Relaxed structures from a DFT study of N on Se's site in As2Se3 (C2/m)

They can include metastable forms and reference structures, such as a clean host or a free molecule. Learned potentials proposed many of the starting structures, and made any amorphous part.

A periodic cell (As40NSe59, charge +2, atomic moments summing to 0.7 μB), relaxed in r2SCAN+rVV10:
100
Lattice="-13.6814 0 -0.0324 -6.0329 9.333 -9.487 -6.0329 -9.333 -9.487" pbc="T T T"
Se -13.992 0.029 -18.657
As -16.348 0.019 -17.733
Se -11.852 -1.855 -16.301
Se -11.865 1.887 -16.293
Se -18.768 0.013 -16.193
Se -15.526 -1.891 -15.907
Se -22.342 0.021 -15.858
Se -15.525 1.907 -15.899
As -17.723 -1.84 -14.881
As -10.911 0.014 -14.916
As -17.712 1.866 -14.871
As -10.859 3.697 -14.851
As -10.82 -3.654 -14.841
As -14.154 0.006 -13.681
As -14.098 -3.725 -13.606
As -21.019 -1.938 -13.644
As -21.006 1.943 -13.619
As -14.095 3.74 -13.63
Se -16.413 0.008 -12.843
Se -9.583 -5.597 -12.745
Se -9.559 -1.882 -12.746
Se -9.551 1.908 -12.73
Se -9.569 5.61 -12.682
Se -16.303 -3.573 -12.489
Se -16.301 3.596 -12.5
Se -20.017 -3.746 -12.265
Se -13.107 -1.813 -12.292
Se -13.129 1.825 -12.278
Se -13.066 -5.531 -12.237
Se -20.002 3.752 -12.238
Se -13.077 5.542 -12.237
Se -20.176 0.009 -12.067
As -8.802 -7.437 -10.768
As -8.825 -3.668 -10.765
As -15.61 -1.952 -10.772
As -8.667 0.011 -10.844
As -15.572 1.959 -10.804
As -8.819 3.698 -10.792
As -8.8 7.451 -10.77
As -15.527 -5.636 -10.709
As -15.514 5.647 -10.715
Se -11.144 -7.405 -9.815
Se -17.88 -5.568 -9.82
Se -11.127 -3.525 -9.799
Se -17.959 -1.878 -9.807
Se -17.959 1.9 -9.796
Se -11.121 3.519 -9.816
Se -17.877 5.578 -9.804
Se -11.136 7.434 -9.82
Se -12.563 -0.02 -9.657
Se -7.932 -5.531 -9.169
Se -7.879 -1.807 -9.226
N -10.788 0.009 -9.156
Se -7.882 1.807 -9.219
Se -14.676 3.653 -9.159
Se -7.922 5.561 -9.163
Se -14.694 -7.476 -9.138
Se -14.694 -3.636 -9.132
Se -14.687 7.495 -9.145
As -17.164 0.017 -8.263
As -17.073 -7.483 -8.201
As -10.247 -1.651 -8.187
As -10.243 1.699 -8.222
As -17.066 7.511 -8.189
As -10.261 -5.536 -8.143
As -17.031 -3.752 -8.108
As -17.028 3.766 -8.122
As -10.239 5.574 -8.14
Se -5.527 0.005 -6.933
Se -12.711 -5.531 -6.767
Se -12.713 5.563 -6.773
Se -5.774 -3.737 -6.702
Se -12.655 1.82 -6.656
Se -5.743 3.768 -6.684
Se -12.655 -1.783 -6.647
Se -16.255 -5.615 -6.337
Se -16.207 -1.904 -6.28
Se -16.198 1.903 -6.276
Se -9.45 3.776 -6.251
Se -16.228 5.644 -6.337
Se -9.454 -3.76 -6.224
Se -9.357 0.005 -6.135
As -11.708 -3.715 -5.375
As -11.696 3.751 -5.39
As -4.704 -1.917 -5.304
As -11.602 0.022 -5.239
As -4.664 1.999 -5.231
As -14.947 -3.696 -4.116
As -8.073 -1.899 -4.113
As -14.923 0.005 -4.072
As -8.067 1.905 -4.107
As -14.949 3.699 -4.149
Se -3.496 0.006 -3.152
Se -10.289 -1.932 -3.11
Se -10.282 1.958 -3.112
Se -7.069 0.007 -2.767
Se -13.964 -1.876 -2.698
Se -13.97 1.893 -2.708
As -9.51 0 -1.316
Se -11.874 0.003 -0.363

A periodic cell (As40NSe59, charge -1), relaxed in r2SCAN+rVV10:
100
Lattice="-13.6814 0 -0.0324 -6.0329 9.333 -9.487 -6.0329 -9.333 -9.487" pbc="T T T"
Se -13.896 -0.001 -18.632
As -16.246 0.003 -17.679
Se -11.83 -1.872 -16.208
Se -18.691 0.002 -16.241
Se -11.833 1.873 -16.207
Se -15.466 -1.892 -15.824
Se -22.287 0 -15.807
Se -15.465 1.893 -15.827
As -17.693 -1.889 -14.884
As -17.69 1.889 -14.886
As -10.812 -3.727 -14.827
As -10.838 -0.001 -14.843
As -10.816 3.729 -14.83
As -14.115 -3.746 -13.623
As -20.958 -1.841 -13.575
As -14.101 0 -13.61
As -20.954 1.839 -13.576
As -14.11 3.741 -13.618
Se -16.339 -3.738 -12.668
Se -9.526 -1.882 -12.653
Se -16.345 0 -12.694
Se -9.521 1.882 -12.655
Se -16.335 3.738 -12.666
Se -9.488 -5.594 -12.649
Se -9.488 5.593 -12.649
Se -19.926 -3.728 -12.254
Se -19.925 3.725 -12.253
Se -13.096 -5.586 -12.231
Se -13.099 -1.852 -12.244
Se -19.946 -0.003 -12.212
Se -13.098 1.849 -12.243
Se -13.093 5.581 -12.228
As -8.74 -7.463 -10.763
As -15.555 -5.598 -10.8
As -8.748 -3.72 -10.812
As -15.554 -1.869 -10.814
As -15.552 1.863 -10.813
As -8.746 3.714 -10.812
As -15.549 5.588 -10.796
As -8.739 7.453 -10.761
As -8.799 0 -10.566
Se -11.051 -3.648 -9.85
Se -11.05 3.648 -9.851
Se -11.066 -7.452 -9.806
Se -17.892 -5.597 -9.823
Se -17.886 -1.857 -9.829
Se -17.885 1.86 -9.828
Se -17.886 5.593 -9.82
Se -11.065 7.449 -9.804
N -10.338 0.003 -9.425
Se -14.684 -7.461 -9.16
Se -7.862 -5.586 -9.161
Se -14.684 -3.716 -9.171
Se -14.67 -0.001 -9.18
Se -14.681 3.713 -9.167
Se -7.856 5.585 -9.158
Se -14.681 7.461 -9.161
Se -7.772 -1.903 -9.142
Se -7.773 1.904 -9.141
As -10.143 -1.576 -8.316
As -10.147 1.583 -8.318
As -17.023 -7.461 -8.191
As -10.18 -5.507 -8.17
As -17.021 -3.725 -8.184
As -17.012 0.002 -8.205
As -17.019 3.731 -8.18
As -10.175 5.514 -8.166
As -17.02 7.465 -8.19
Se -12.653 -5.561 -6.763
Se -12.65 5.561 -6.761
Se -5.8 -3.735 -6.727
Se -12.672 -1.819 -6.736
Se -5.803 0.001 -6.739
Se -12.669 1.821 -6.735
Se -5.797 3.736 -6.724
Se -16.242 -5.598 -6.337
Se -9.4 -3.696 -6.322
Se -16.249 -1.867 -6.316
Se -16.246 1.865 -6.313
Se -9.397 3.697 -6.318
Se -16.239 5.598 -6.335
Se -9.386 -0.001 -6.209
As -11.634 -3.683 -5.414
As -4.809 -1.865 -5.364
As -11.666 -0.001 -5.35
As -4.806 1.864 -5.363
As -11.631 3.683 -5.41
As -14.891 -3.739 -4.121
As -8.063 -1.878 -4.11
As -14.908 -0.002 -4.121
As -8.062 1.874 -4.11
As -14.891 3.735 -4.121
Se -10.292 -1.875 -3.16
Se -3.462 -0.002 -3.17
Se -10.293 1.87 -3.163
Se -13.903 -1.871 -2.754
Se -13.902 1.866 -2.755
Se -7.06 -0.003 -2.744
As -9.518 -0.005 -1.308
Se -11.857 -0.004 -0.339

A periodic cell (As40NSe59, charge +1), relaxed in r2SCAN+rVV10:
100
Lattice="-13.6814 0 -0.0324 -6.0329 9.333 -9.487 -6.0329 -9.333 -9.487" pbc="T T T"
Se -13.854 0.01 -18.766
As -16.229 0.027 -17.672
Se -18.596 0.031 -16.262
Se -11.886 1.854 -16.344
Se -11.829 -1.89 -16.204
Se -22.302 0.02 -16.008
Se -15.373 1.964 -15.902
Se -15.425 -1.834 -15.754
As -10.902 3.742 -14.999
As -10.848 -0.021 -14.938
As -17.589 1.924 -14.931
As -17.633 -1.827 -14.784
As -10.789 -3.672 -14.711
As -21.175 -2.078 -13.916
As -14.039 -3.721 -13.594
As -14.114 0.008 -13.649
As -20.401 1.834 -13.637
As -13.938 3.731 -13.539
Se -9.164 1.887 -13.41
Se -9.586 -5.634 -12.751
Se -16.321 -3.74 -12.785
Se -9.578 -1.811 -12.767
Se -16.34 0.056 -12.726
Se -16.202 3.756 -12.732
Se -9.518 5.429 -12.658
Se -20.044 -3.769 -12.412
Se -13.096 -1.829 -12.259
Se -13.101 -5.594 -12.22
Se -13.041 1.812 -12.189
Se -19.899 3.723 -12.175
Se -13.015 5.602 -12.173
Se -20.121 0.137 -11.976
N -9.249 1.948 -11.6
As -8.721 -7.543 -10.901
As -15.561 -5.609 -10.881
As -8.666 -3.718 -10.869
As -15.57 -1.823 -10.803
As -15.444 1.858 -10.784
As -15.511 5.561 -10.824
As -8.63 0.42 -10.723
As -8.772 3.645 -10.741
As -8.652 7.412 -10.735
Se -17.939 -5.575 -9.969
Se -17.912 -1.756 -9.887
Se -17.862 5.506 -9.895
Se -11.118 -7.514 -9.832
Se -11.038 -3.664 -9.84
Se -17.851 1.894 -9.776
Se -11.067 7.473 -9.759
Se -11.06 3.756 -9.664
Se -7.871 -5.657 -9.335
Se -14.728 -7.437 -9.233
Se -14.731 -3.7 -9.219
Se -7.713 -2.086 -9.154
Se -14.624 -0.037 -9.226
Se -14.62 3.679 -9.195
Se -14.68 7.469 -9.166
Se -7.809 5.769 -9.011
Se -7.772 1.961 -8.916
As -17.099 -7.43 -8.314
As -10.225 -5.66 -8.332
As -17.083 -3.767 -8.289
As -17.042 3.691 -8.282
As -17.029 7.523 -8.267
As -9.97 -1.998 -8.229
As -17.05 -0.056 -8.165
As -10.155 5.713 -8.181
As -10.139 1.985 -7.992
Se -12.651 -5.578 -6.826
Se -5.864 -3.751 -6.831
Se -5.739 -0.026 -6.776
Se -12.67 -1.837 -6.713
Se -5.688 3.766 -6.672
Se -12.648 5.619 -6.664
Se -16.308 -5.589 -6.558
Se -12.647 1.845 -6.644
Se -9.449 -3.638 -6.472
Se -16.27 -1.959 -6.358
Se -16.185 1.824 -6.288
Se -9.457 3.642 -6.337
Se -9.345 -0.007 -6.164
Se -16.147 5.645 -6.18
As -11.699 -3.71 -5.455
As -4.828 -1.921 -5.405
As -11.61 -0.041 -5.289
As -4.715 1.876 -5.289
As -11.715 3.759 -5.293
As -15 -0.088 -4.225
As -15.005 3.634 -4.249
As -14.921 -3.821 -4.101
As -8.028 -1.88 -4.117
As -8.075 1.811 -4.15
Se -10.261 -1.924 -3.178
Se -3.529 -0.099 -3.245
Se -10.302 1.845 -3.171
Se -13.963 -1.952 -2.766
Se -7.053 -0.018 -2.765
Se -14.009 1.783 -2.819
As -9.51 -0.034 -1.348
Se -11.87 -0.097 -0.438

A periodic cell (As40NSe59, charge +2, atomic moments summing to 0.6 μB), relaxed in r2SCAN+rVV10:
100
Lattice="-13.6814 0 -0.0324 -6.0329 9.333 -9.487 -6.0329 -9.333 -9.487" pbc="T T T"
Se -14.002 0.065 -18.64
As -16.356 0 -17.744
Se -11.822 -1.819 -16.273
Se -11.84 1.905 -16.281
Se -18.768 0.009 -16.155
Se -15.506 -1.884 -15.92
Se -15.527 1.914 -15.912
Se -22.296 0.03 -15.833
As -10.851 0.032 -14.865
As -10.871 3.723 -14.874
As -10.821 -3.625 -14.83
As -17.692 -1.827 -14.85
As -17.711 1.857 -14.845
As -21.062 -1.976 -13.715
As -14.11 0.015 -13.658
As -20.996 1.966 -13.671
As -14.056 -3.726 -13.611
As -14.087 3.751 -13.585
Se -16.402 0.006 -12.886
Se -9.625 -5.609 -12.83
Se -9.582 -1.878 -12.78
Se -9.537 1.927 -12.745
Se -9.558 5.604 -12.599
Se -16.274 -3.588 -12.511
Se -16.3 3.598 -12.481
Se -20.055 -3.783 -12.316
Se -13.087 -1.798 -12.278
Se -19.979 3.755 -12.265
Se -13.063 -5.531 -12.246
Se -13.118 1.82 -12.239
Se -13.087 5.544 -12.227
Se -20.161 0.007 -12.138
As -8.635 0.032 -10.91
As -8.813 -7.478 -10.77
As -15.585 -1.952 -10.809
As -15.591 1.971 -10.77
As -8.793 3.715 -10.793
As -8.786 7.413 -10.772
As -15.498 -5.644 -10.722
As -8.819 -3.644 -10.695
As -15.512 5.655 -10.702
Se -17.934 -1.91 -9.861
Se -11.151 -7.409 -9.821
Se -17.864 -5.577 -9.819
Se -11.15 -3.429 -9.772
Se -17.98 1.914 -9.779
Se -11.1 3.489 -9.818
Se -17.881 5.596 -9.783
Se -11.125 7.404 -9.823
Se -12.619 0.04 -9.597
Se -7.86 -1.836 -9.277
N -10.826 0.008 -9.15
Se -7.864 1.755 -9.225
Se -14.67 -7.467 -9.142
Se -7.939 -5.521 -9.144
Se -14.683 -3.624 -9.147
Se -14.684 3.634 -9.141
Se -7.903 5.552 -9.141
Se -14.665 7.492 -9.148
As -17.197 -0.009 -8.273
As -17.054 -7.472 -8.187
As -10.281 -1.654 -8.207
As -10.231 1.675 -8.242
As -17.054 7.51 -8.188
As -10.247 -5.583 -8.098
As -17.029 -3.748 -8.145
As -17.053 3.75 -8.096
As -10.224 5.573 -8.108
Se -5.598 -0.07 -7.021
Se -5.804 -3.766 -6.79
Se -12.691 5.566 -6.764
Se -12.721 -5.549 -6.742
Se -12.633 -1.783 -6.674
Se -12.651 1.814 -6.649
Se -5.734 3.78 -6.648
Se -16.246 -5.582 -6.312
Se -16.266 -1.894 -6.27
Se -16.213 1.879 -6.285
Se -16.209 5.64 -6.319
Se -9.463 -3.785 -6.182
Se -9.432 3.79 -6.213
Se -9.344 0.012 -6.053
As -11.723 -3.724 -5.364
As -4.834 -1.874 -5.437
As -11.694 3.748 -5.385
As -11.614 0.024 -5.224
As -4.606 2.103 -5.096
As -8.12 1.884 -4.159
As -14.946 3.666 -4.21
As -14.961 -3.686 -4.104
As -8.125 -1.888 -4.141
As -14.945 -0.013 -4.079
Se -10.312 -1.938 -3.079
Se -3.515 -0.015 -3.13
Se -10.304 1.954 -3.093
Se -7.092 0.003 -2.811
Se -13.949 -1.864 -2.701
Se -13.983 1.877 -2.735
As -9.497 0.011 -1.317
Se -11.863 0.017 -0.34

A periodic cell (As20NSe29, charge +1), relaxed in r2SCAN+rVV10:
50
Lattice="-0.8078 0 9.4708 6.8407 -9.333 0.0162 6.8407 9.333 0.0162" pbc="T T T"
N 2.598 0.003 0.01
Se 5.01 -5.609 0.341
Se 5.146 -1.891 0.275
Se 5.156 1.881 0.256
Se 5.021 5.602 0.323
Se 11.787 -0.001 0.402
As 2.786 -1.617 1.116
As 2.806 1.592 1.116
As 9.557 -3.793 1.345
As 9.46 0.003 1.28
As 9.555 3.796 1.36
Se 7.068 7.508 2.647
Se 7.09 -7.513 2.664
Se 7.029 -3.782 2.695
Se 6.957 -0.008 2.66
Se 6.99 3.778 2.666
Se 10.175 -1.839 3.143
Se 10.161 1.869 3.141
Se 3.428 -3.755 3.196
Se 3.459 3.751 3.229
Se 3.471 -0.019 3.373
As 8.041 -5.68 4.039
As 7.927 -1.883 4.025
As 7.899 1.883 4.002
As 8.006 5.663 4.01
As 1.174 -0.011 4.059
As 4.916 -5.631 5.434
As 4.826 -1.861 5.399
As 4.781 1.837 5.377
As 4.848 5.605 5.393
As 11.778 -0.001 5.53
Se 9.46 -3.682 6.345
Se 2.606 -1.892 6.343
Se 9.497 0.005 6.313
Se 9.498 3.683 6.338
Se 2.578 1.86 6.36
Se 5.83 -0.009 6.696
Se 5.817 3.747 6.712
Se 5.847 -3.766 6.763
Se 5.862 7.476 6.838
Se 5.877 -7.489 6.866
As 3.369 -3.733 8.113
As 3.366 3.726 8.104
As 10.193 -1.866 8.2
As 10.17 1.869 8.2
As 3.307 -0.005 8.34
Se 7.869 -1.917 9.149
Se 7.86 1.902 9.123
Se 7.905 5.779 9.137
Se 7.912 -5.772 9.158

A periodic cell (As40NSe59, charge +2, atomic moments summing to 0.7 μB), relaxed in r2SCAN+rVV10:
100
Lattice="-13.6814 0 -0.0324 -6.0329 9.333 -9.487 -6.0329 -9.333 -9.487" pbc="T T T"
Se -13.886 -0.009 -18.758
As -16.246 0.031 -17.675
Se -11.935 1.85 -16.396
Se -18.634 0.029 -16.264
Se -11.863 -1.911 -16.225
Se -22.344 0.037 -15.977
Se -15.403 1.955 -15.912
Se -15.441 -1.85 -15.783
As -10.984 3.743 -15.066
As -10.913 -0.022 -14.98
As -17.62 1.922 -14.942
As -17.657 -1.828 -14.815
As -10.812 -3.683 -14.713
As -21.213 -2.078 -13.938
As -14.054 -3.728 -13.59
As -14.132 0.007 -13.649
As -20.398 1.842 -13.623
As -13.991 3.728 -13.542
Se -9.176 1.919 -13.382
Se -16.336 -3.745 -12.781
Se -9.607 -1.805 -12.774
Se -9.61 -5.645 -12.745
Se -16.363 0.046 -12.729
Se -16.252 3.746 -12.722
Se -9.528 5.391 -12.629
Se -20.073 -3.775 -12.428
Se -13.115 -1.831 -12.258
Se -13.12 -5.603 -12.216
Se -13.074 1.817 -12.196
Se -13.054 5.596 -12.173
Se -19.943 3.725 -12.139
Se -20.129 0.141 -11.969
N -9.24 1.978 -11.592
As -8.759 -7.543 -10.906
As -15.582 -5.611 -10.888
As -8.701 -3.719 -10.895
As -15.579 -1.832 -10.819
As -15.481 1.855 -10.806
As -15.526 5.561 -10.824
As -8.708 7.433 -10.765
As -8.613 0.439 -10.708
As -8.802 3.698 -10.691
Se -17.959 -5.579 -9.975
Se -11.07 -3.677 -9.865
Se -17.928 -1.775 -9.898
Se -17.884 5.513 -9.863
Se -11.138 -7.515 -9.843
Se -17.882 1.884 -9.769
Se -11.104 7.478 -9.777
Se -11.093 3.751 -9.679
Se -7.901 -5.654 -9.34
Se -14.745 -7.444 -9.232
Se -14.752 -3.704 -9.225
Se -7.761 -2.049 -9.188
Se -14.648 -0.036 -9.231
Se -14.644 3.678 -9.21
Se -14.701 7.465 -9.178
Se -7.868 5.715 -9.063
Se -7.792 1.971 -8.919
As -17.104 -7.426 -8.318
As -10.248 -5.656 -8.343
As -17.108 -3.76 -8.316
As -10.023 -2.004 -8.258
As -17.055 3.675 -8.273
As -17.053 7.514 -8.283
As -17.05 -0.06 -8.175
As -10.243 5.711 -8.186
As -10.174 1.954 -7.964
Se -5.919 -3.745 -6.894
Se -12.686 -5.584 -6.831
Se -5.779 -0.031 -6.796
Se -12.706 -1.841 -6.716
Se -12.662 1.843 -6.653
Se -5.716 3.759 -6.675
Se -12.675 5.617 -6.689
Se -16.355 -5.594 -6.541
Se -9.484 -3.631 -6.497
Se -16.313 -1.975 -6.348
Se -16.214 1.804 -6.297
Se -9.489 3.643 -6.344
Se -9.374 -0.009 -6.19
Se -16.174 5.633 -6.183
As -11.728 -3.713 -5.466
As -4.888 -1.93 -5.444
As -11.632 -0.051 -5.292
As -4.753 1.859 -5.315
As -11.74 3.753 -5.295
As -15.014 -0.094 -4.218
As -8.095 1.813 -4.152
As -15.021 3.623 -4.241
As -14.934 -3.82 -4.092
As -8.05 -1.882 -4.115
Se -10.286 -1.919 -3.19
Se -3.553 -0.116 -3.237
Se -10.328 1.842 -3.179
Se -13.982 -1.949 -2.764
Se -7.076 -0.015 -2.77
Se -14.027 1.775 -2.819
As -9.531 -0.029 -1.358
Se -11.89 -0.099 -0.439

A periodic cell (As20NSe29, charge +2, net moment 1 μB), relaxed in HSE06:
50
Lattice="-0.8078 0 9.4708 6.8407 -9.333 0.0162 6.8407 9.333 0.0162" pbc="T T T"
Se 5.029 -5.723 0.154
Se 11.854 -0.011 0.232
Se 5.149 -2.099 0.416
Se 4.957 5.749 0.446
Se 5.048 2.012 0.575
As 9.43 -3.606 1.302
As 9.554 3.609 1.254
As 2.951 -2.054 1.441
As 9.537 -0.003 1.388
As 2.581 1.984 1.4
Se 6.949 -3.748 2.666
Se 7.165 0.006 2.746
Se 7.04 -7.499 2.759
Se 7.199 3.718 2.788
Se 7.062 7.405 2.807
Se 3.294 3.608 3.026
Se 3.486 -3.663 3.228
Se 3.468 -0.008 3.187
Se 10.405 1.789 3.189
Se 10.202 -2.01 3.3
As 7.858 -5.584 4.043
As 7.961 -1.918 4.087
As 1.254 -0.128 4.118
As 8.219 1.86 4.132
As 8.051 5.609 4.165
As 4.834 -5.645 5.441
As 4.571 -1.889 5.392
As 11.649 -0.097 5.434
As 5.308 1.874 5.392
As 4.884 5.509 5.525
Se 2.881 1.957 5.654
Se 9.426 -0.101 6.241
Se 9.44 3.713 6.219
Se 9.475 -3.978 6.336
Se 2.449 -1.834 6.304
Se 5.721 -3.708 6.707
Se 5.732 -7.565 6.813
Se 5.778 7.394 6.84
Se 5.808 3.677 6.934
Se 5.54 0.113 7.019
N 2.823 1.984 7.425
As 10.194 1.78 8.09
As 3.399 -3.763 8.237
As 10.19 -1.871 8.255
As 3.422 0.485 8.325
As 3.248 3.719 8.305
Se 7.798 -5.547 9.248
Se 7.836 -1.836 9.183
Se 7.854 1.804 9.286
Se 7.937 5.524 9.286

A periodic cell (As20NSe29, charge +1), relaxed in HSE06:
50
Lattice="-0.8078 0 9.4708 6.8407 -9.333 0.0162 6.8407 9.333 0.0162" pbc="T T T"
Se 4.98 -5.73 0.182
Se 11.831 0 0.216
Se 5.167 -2.13 0.477
Se 5.052 2.029 0.546
Se 4.987 5.778 0.49
As 9.491 3.641 1.185
As 9.488 -3.606 1.33
As 9.512 0.005 1.407
As 2.571 2.046 1.373
As 2.988 -1.978 1.521
Se 7.088 -7.505 2.815
Se 6.977 -3.759 2.752
Se 7.179 0.015 2.762
Se 7.159 3.724 2.8
Se 7.063 7.436 2.781
Se 3.346 3.604 3.047
Se 3.459 -3.682 3.227
Se 3.53 -0.071 3.161
Se 10.398 1.825 3.17
Se 10.209 -1.946 3.266
As 7.942 -5.566 4.128
As 7.991 -1.903 4.125
As 1.299 -0.122 4.12
As 8.014 5.615 4.142
As 8.236 1.886 4.153
As 4.834 -5.647 5.429
As 4.613 -1.909 5.435
As 11.62 -0.084 5.423
As 5.283 1.852 5.377
As 4.806 5.517 5.486
Se 2.866 1.911 5.634
Se 9.402 -0.08 6.238
Se 9.435 3.725 6.186
Se 9.405 -3.889 6.259
Se 2.483 -1.848 6.341
Se 5.771 -3.74 6.705
Se 5.728 -7.565 6.797
Se 5.766 7.391 6.795
Se 5.798 3.678 6.879
Se 5.539 0.092 7.024
N 2.796 1.901 7.424
As 10.157 1.781 8.089
As 3.374 -3.746 8.262
As 10.212 -1.903 8.287
As 3.403 0.423 8.329
As 3.253 3.628 8.254
Se 7.855 -1.861 9.209
Se 7.824 1.804 9.234
Se 7.929 5.517 9.2
Se 7.787 -5.562 9.267

A periodic cell (As20NSe29, net moment 1 μB), relaxed in HSE06:
50
Lattice="-0.8078 0 9.4708 6.8407 -9.333 0.0162 6.8407 9.333 0.0162" pbc="T T T"
N 2.583 -0.002 0.055
Se 4.964 -5.599 0.312
Se 5.099 -1.867 0.287
Se 11.766 0.004 0.338
Se 5.093 1.881 0.291
Se 4.962 5.604 0.31
As 2.777 -1.584 1.156
As 2.772 1.583 1.156
As 9.476 0.002 1.257
As 9.56 -3.81 1.377
As 9.564 3.814 1.377
Se 7.071 -7.508 2.718
Se 7.048 -3.786 2.727
Se 7.017 0.001 2.734
Se 7.048 3.788 2.726
Se 7.074 7.507 2.717
Se 3.446 -3.726 3.168
Se 10.208 -1.888 3.157
Se 10.209 1.888 3.156
Se 3.446 3.725 3.167
Se 3.447 -0.002 3.323
As 8.059 -5.666 4.042
As 7.992 -1.89 4.039
As 7.992 1.889 4.037
As 8.058 5.665 4.043
As 1.178 0 4.081
As 4.819 -5.595 5.404
As 4.815 5.598 5.401
As 4.817 -1.851 5.456
As 11.707 0.001 5.474
As 4.814 1.856 5.453
Se 9.438 -3.737 6.346
Se 2.595 -1.876 6.328
Se 9.466 0.005 6.273
Se 2.592 1.884 6.323
Se 9.441 3.742 6.348
Se 5.81 -3.753 6.736
Se 5.807 3.756 6.733
Se 5.811 -7.46 6.782
Se 5.787 0.005 6.785
Se 5.81 7.461 6.78
As 3.294 -3.731 8.115
As 3.292 3.727 8.117
As 10.139 -1.881 8.198
As 10.142 1.878 8.2
As 3.285 0.001 8.399
Se 7.906 -5.731 9.155
Se 7.871 -1.883 9.165
Se 7.872 1.876 9.165
Se 7.907 5.726 9.154

A periodic cell (As20NSe29, charge -1), relaxed in HSE06:
50
Lattice="-0.8078 0 9.4708 6.8407 -9.333 0.0162 6.8407 9.333 0.0162" pbc="T T T"
N 2.568 0.001 0.089
Se 4.96 -5.604 0.303
Se 5.077 -1.884 0.297
Se 11.763 0.002 0.339
Se 5.076 1.891 0.298
Se 4.961 5.609 0.302
As 2.763 -1.573 1.158
As 9.456 0.003 1.247
As 2.762 1.577 1.159
As 9.563 -3.823 1.37
As 9.564 3.828 1.371
Se 7.065 -3.797 2.749
Se 7.064 3.799 2.749
Se 7.069 -7.499 2.766
Se 7.006 0.001 2.758
Se 7.067 7.499 2.767
Se 3.47 -3.73 3.149
Se 10.214 -1.892 3.168
Se 10.214 1.892 3.166
Se 3.473 3.729 3.151
Se 3.451 -0.002 3.305
As 8.098 -5.658 4.067
As 8.007 -1.885 4.056
As 1.192 0 4.102
As 8.006 1.885 4.055
As 8.094 5.659 4.067
As 4.794 -5.6 5.387
As 4.822 -1.856 5.443
As 11.688 0 5.449
As 4.821 1.858 5.441
As 4.789 5.6 5.384
Se 9.45 0.003 6.237
Se 9.411 -3.736 6.325
Se 2.59 -1.909 6.266
Se 2.589 1.911 6.265
Se 9.414 3.737 6.327
Se 5.794 -3.766 6.717
Se 5.792 3.767 6.714
Se 5.796 -7.464 6.764
Se 5.783 0.001 6.791
Se 5.794 7.463 6.763
As 3.252 -3.731 8.094
As 3.252 3.729 8.094
As 10.124 -1.884 8.212
As 10.124 1.882 8.213
As 3.288 0.001 8.411
Se 7.882 -5.706 9.139
Se 7.881 5.704 9.139
Se 7.852 -1.879 9.165
Se 7.852 1.871 9.16

A periodic cell (As20NSe29, charge +2, net moment 1 μB), relaxed in DD-RSH-CAM:
50
Lattice="-0.8078 0 9.4708 6.8407 -9.333 0.0162 6.8407 9.333 0.0162" pbc="T T T"
Se 5.035 -5.72 0.151
Se 11.857 -0.013 0.227
Se 5.162 -2.091 0.413
Se 4.964 5.745 0.44
Se 5.056 2.012 0.574
As 9.424 -3.624 1.304
As 9.548 3.611 1.266
As 2.952 -2.049 1.445
As 9.528 -0.011 1.385
As 2.574 1.983 1.408
Se 6.951 -3.742 2.662
Se 7.046 -7.504 2.76
Se 7.171 0.005 2.753
Se 7.209 3.717 2.79
Se 7.072 7.407 2.804
Se 3.299 3.612 3.035
Se 3.497 -3.667 3.236
Se 3.482 -0.002 3.202
Se 10.416 1.795 3.193
Se 10.213 -2.009 3.298
As 7.854 -5.581 4.053
As 7.969 -1.918 4.101
As 1.259 -0.135 4.138
As 8.228 1.86 4.152
As 8.054 5.61 4.179
As 4.831 -5.641 5.428
As 4.563 -1.887 5.367
As 11.642 -0.092 5.414
As 5.309 1.872 5.382
As 4.874 5.51 5.511
Se 2.875 1.956 5.662
Se 9.416 -0.097 6.234
Se 9.429 3.719 6.218
Se 9.461 -3.972 6.326
Se 2.435 -1.826 6.294
Se 5.712 -3.704 6.705
Se 5.728 -7.563 6.806
Se 5.771 7.397 6.831
Se 5.805 3.676 6.933
Se 5.535 0.103 7.012
N 2.822 1.976 7.427
As 10.194 1.781 8.092
As 3.405 -3.76 8.232
As 10.192 -1.879 8.246
As 3.421 0.477 8.324
As 3.26 3.704 8.306
Se 7.79 -5.555 9.248
Se 7.829 -1.84 9.184
Se 7.847 1.808 9.287
Se 7.933 5.536 9.296

A periodic cell (As20NSe29, charge +1), relaxed in DD-RSH-CAM:
50
Lattice="-0.8078 0 9.4708 6.8407 -9.333 0.0162 6.8407 9.333 0.0162" pbc="T T T"
Se 4.989 -5.729 0.179
Se 11.834 -0.002 0.213
Se 5.182 -2.127 0.473
Se 5.062 2.029 0.546
Se 4.995 5.767 0.484
As 9.487 3.642 1.199
As 9.481 -3.623 1.333
As 9.501 -0.004 1.405
As 2.568 2.034 1.39
As 2.986 -1.981 1.515
Se 6.984 -3.756 2.747
Se 7.098 -7.508 2.818
Se 7.182 0.016 2.768
Se 7.171 3.722 2.799
Se 7.075 7.436 2.776
Se 3.354 3.611 3.054
Se 3.471 -3.684 3.233
Se 3.547 -0.063 3.175
Se 10.409 1.83 3.174
Se 10.222 -1.947 3.264
As 7.945 -5.561 4.144
As 8.001 -1.903 4.136
As 1.309 -0.125 4.137
As 8.246 1.886 4.172
As 8.017 5.617 4.152
As 4.829 -5.644 5.417
As 4.604 -1.904 5.407
As 11.614 -0.08 5.403
As 5.279 1.852 5.368
As 4.794 5.519 5.469
Se 2.854 1.911 5.643
Se 9.393 -0.079 6.229
Se 9.422 3.73 6.186
Se 9.388 -3.881 6.252
Se 2.47 -1.842 6.33
Se 5.759 -3.736 6.702
Se 5.723 -7.563 6.79
Se 5.758 7.391 6.785
Se 5.79 3.68 6.877
Se 5.534 0.085 7.017
N 2.791 1.897 7.428
As 10.159 1.784 8.089
As 3.382 -3.745 8.256
As 10.213 -1.908 8.282
As 3.401 0.419 8.327
As 3.258 3.618 8.258
Se 7.847 -1.862 9.209
Se 7.817 1.808 9.237
Se 7.927 5.535 9.214
Se 7.779 -5.571 9.276
